Relaxed structures: B5P3As2

One point defect at a time was put into B5P3As2: B vacancy (site 3 of 5); B interstitial; Li interstitial. The perfect cell has 40 atoms. Its lattice was held, and the atoms relaxed.

B5P3As2 (R3m), relaxed in rev-vdW-DF2 (CP2K):
{"group": "R3m", "cell": {"a": 3.29, "c": 40.303}, "sites": [["As", "3a", 0, 0, 0.2517], ["As", "3a", 0, 0, 0.8489], ["B", "3a", 0, 0, 0.0009], ["B", "3a", 0, 0, 0.2001], ["B", "3a", 0, 0, 0.399], ["B", "3a", 0, 0, 0.6033], ["B", "3a", 0, 0, 0.7968], ["P", "3a", 0, 0, 0.0497], ["P", "3a", 0, 0, 0.4479], ["P", "3a", 0, 0, 0.6517]]}

A neutral B interstitial in B5P3As2 (R3m), 40-atom cell, relaxed in r2SCAN (VASP):
41
Lattice="-3.2783 5.6782 0 -6.5567 0 0 3.2783 -1.8927 13.384" pbc="T T T"
B -6.534 0.056 0.03
B -8.136 2.831 0.03
P -3.254 1.889 0.601
P -8.176 4.743 0.627
P -4.909 4.754 0.601
P -6.511 1.919 0.672
B -3.296 1.864 2.529
B -4.952 4.731 2.529
B -6.554 1.894 2.597
B -8.214 4.721 2.566
As -3.33 3.756 3.204
As -4.929 0.93 3.298
As -1.658 0.935 3.265
As -6.576 3.783 3.298
B -3.422 3.703 5.217
B -1.702 0.91 5.318
B -4.981 0.887 5.355
B -6.64 3.76 5.355
As -0.075 -0.128 5.942
As -1.788 2.839 5.942
As -3.331 -0.03 6.061
As -5.033 2.772 6.096
B -0.073 -0.176 7.998
B -1.828 2.864 7.998
B -3.312 -0.02 8.137
P -0.33 1.702 8.076
B -4.869 2.867 8.262
P 1.61 -0.963 8.764
P -1.663 -0.941 8.8
P -3.286 1.869 8.8
B -5.914 2.264 9.431
B -1.581 -0.878 10.765
B 1.674 -0.926 10.763
B -3.191 1.909 10.765
B 0.175 1.994 10.956
P -1.53 1.009 11.394
P -3.24 3.807 11.385
P -4.807 0.959 11.475
P -6.49 3.875 11.475
B 0.015 -1.884 13.34
B -1.601 0.968 13.358

A neutral B interstitial in B5P3As2 (R3m), 40-atom cell, relaxed in PBEsol (VASP):
41
Lattice="-3.2709 5.6654 0 -6.5418 0 0 3.2709 -1.8885 13.3551" pbc="T T T"
B -6.521 0.054 0.029
B -8.12 2.824 0.029
P -3.248 1.882 0.593
P -8.159 4.731 0.619
P -4.9 4.744 0.593
P -6.496 1.915 0.667
B -3.288 1.857 2.518
B -4.942 4.722 2.518
B -6.538 1.891 2.589
B -8.195 4.711 2.556
As -3.324 3.746 3.191
As -4.918 0.927 3.294
As -1.654 0.934 3.262
As -6.562 3.775 3.294
B -3.418 3.692 5.199
B -4.969 0.884 5.345
B -1.694 0.91 5.314
B -6.625 3.753 5.345
As -0.073 -0.132 5.936
As -1.787 2.835 5.936
As -3.321 -0.029 6.056
As -5.024 2.765 6.09
B -0.066 -0.176 7.992
P -0.312 1.708 8.037
B -1.821 2.864 7.992
B -3.302 -0.018 8.127
B -4.852 2.864 8.233
P 1.609 -0.959 8.753
P -1.66 -0.936 8.786
P -3.276 1.863 8.786
B -5.881 2.27 9.415
B -1.583 -0.881 10.743
B 1.668 -0.925 10.742
B -3.19 1.902 10.743
B 0.163 1.983 10.932
P -4.8 0.953 11.447
P -1.532 1.004 11.367
P -3.238 3.796 11.356
P -6.481 3.864 11.447
B 0.012 -1.882 13.306
B -1.599 0.965 13.327

A neutral B interstitial in B5P3As2 (R3m), 40-atom cell, relaxed in rev-vdW-DF2 (CP2K):
41
Lattice="-3.2895 5.6977 0 -6.5791 0 0 3.2895 -1.8992 13.4344" pbc="T T T"
B -6.556 0.056 0.026
B -8.164 2.841 0.026
P -3.265 1.895 0.596
P -8.204 4.76 0.622
P -4.926 4.771 0.596
P -6.532 1.927 0.667
B -3.307 1.87 2.527
B -4.969 4.748 2.527
B -6.575 1.902 2.596
B -8.241 4.738 2.565
As -3.342 3.768 3.207
As -4.946 0.934 3.308
As -1.664 0.939 3.273
As -6.599 3.796 3.308
B -3.439 3.712 5.231
B -1.707 0.913 5.341
B -5 0.89 5.378
B -6.664 3.772 5.378
As -0.076 -0.135 5.967
As -1.799 2.851 5.967
As -3.343 -0.031 6.09
As -5.053 2.78 6.132
B -0.073 -0.18 8.039
B -1.837 2.875 8.039
P -0.339 1.704 8.107
B -3.322 -0.019 8.179
B -4.879 2.881 8.316
P 1.618 -0.965 8.807
P -1.668 -0.942 8.843
P -3.295 1.875 8.843
B -5.934 2.272 9.463
B -1.587 -0.88 10.81
B 1.68 -0.929 10.807
B -3.201 1.915 10.81
B 0.177 2.001 10.988
P -1.533 1.014 11.436
P -3.252 3.82 11.428
P -4.823 0.962 11.518
P -6.513 3.889 11.518
B 0.016 -1.89 13.386
B -1.605 0.972 13.402

A neutral Li interstitial in B5P3As2 (R3m), 40-atom cell, relaxed in r2SCAN (VASP):
{"group": "R3m", "cell": {"a": 6.557, "c": 40.152}, "sites": [["As", "3a", 0, 0, 0.2522], ["As", "3a", 0, 0, 0.8489], ["As", "9b", 0.1669, 0.3338, 0.5855], ["As", "9b", 0.17, 0.3399, 0.1831], ["B", "3a", 0, 0, 0.0009], ["B", "3a", 0, 0, 0.201], ["B", "3a", 0, 0, 0.3985], ["B", "3a", 0, 0, 0.6032], ["B", "3a", 0, 0, 0.797], ["B", "9b", 0.0002, 0.5001, 0.3985], ["B", "9b", 0.0003, 0.5001, 0.6034], ["B", "9b", 0.1667, 0.3334, 0.3342], ["B", "9b", 0.168, 0.336, 0.5341], ["B", "9b", 0.1706, 0.3411, 0.1296], ["Li", "3a", 0, 0, 0.1478], ["P", "3a", 0, 0, 0.0498], ["P", "3a", 0, 0, 0.4472], ["P", "3a", 0, 0, 0.6517], ["P", "9b", 0, 0.5, 0.6518], ["P", "9b", 0.0002, 0.5001, 0.0496], ["P", "9b", 0.0065, 0.5033, 0.4472]]}

A neutral Li interstitial in B5P3As2 (R3m), 40-atom cell, relaxed in PBEsol (VASP):
{"group": "R3m", "cell": {"a": 6.542, "c": 40.065}, "sites": [["As", "3a", 0, 0, 0.1513], ["As", "3a", 0, 0, 0.7477], ["As", "9b", 0.0005, 0.5002, 0.7478], ["As", "9b", 0.0068, 0.5034, 0.1504], ["B", "3a", 0, 0, 0.2031], ["B", "3a", 0, 0, 0.3966], ["B", "3a", 0, 0, 0.6016], ["B", "3a", 0, 0, 0.799], ["B", "3a", 0, 0, 0.999], ["B", "9b", 0.0001, 0.5001, 0.9991], ["B", "9b", 0.0029, 0.5014, 0.7992], ["B", "9b", 0.0074, 0.5037, 0.2038], ["B", "9b", 0.1667, 0.3334, 0.9349], ["B", "9b", 0.1668, 0.3336, 0.7298], ["Li", "3a", 0, 0, 0.8522], ["P", "3a", 0, 0, 0.3481], ["P", "3a", 0, 0, 0.5529], ["P", "3a", 0, 0, 0.9501], ["P", "9b", 0, 0.5, 0.348], ["P", "9b", 0.1668, 0.3336, 0.2836], ["P", "9b", 0.1699, 0.3397, 0.8862]]}

A neutral Li interstitial in B5P3As2 (R3m), 40-atom cell, relaxed in rev-vdW-DF2 (CP2K):
{"group": "R3m", "cell": {"a": 6.579, "c": 40.303}, "sites": [["As", "3a", 0, 0, 0.2524], ["As", "3a", 0, 0, 0.8487], ["As", "9b", 0.1669, 0.3339, 0.5856], ["As", "9b", 0.1702, 0.3403, 0.183], ["B", "3a", 0, 0, 0.001], ["B", "3a", 0, 0, 0.201], ["B", "3a", 0, 0, 0.3984], ["B", "3a", 0, 0, 0.6035], ["B", "3a", 0, 0, 0.7967], ["B", "9b", 0.0002, 0.5001, 0.6037], ["B", "9b", 0.1667, 0.3334, 0.7317], ["B", "9b", 0.1667, 0.3335, 0.3343], ["B", "9b", 0.1683, 0.3365, 0.5341], ["B", "9b", 0.1706, 0.3411, 0.1293], ["Li", "3a", 0, 0, 0.1478], ["P", "3a", 0, 0, 0.0498], ["P", "3a", 0, 0, 0.447], ["P", "3a", 0, 0, 0.6519], ["P", "9b", 0, 0.5, 0.652], ["P", "9b", 0.0003, 0.5002, 0.0497], ["P", "9b", 0.0067, 0.5033, 0.4469]]}
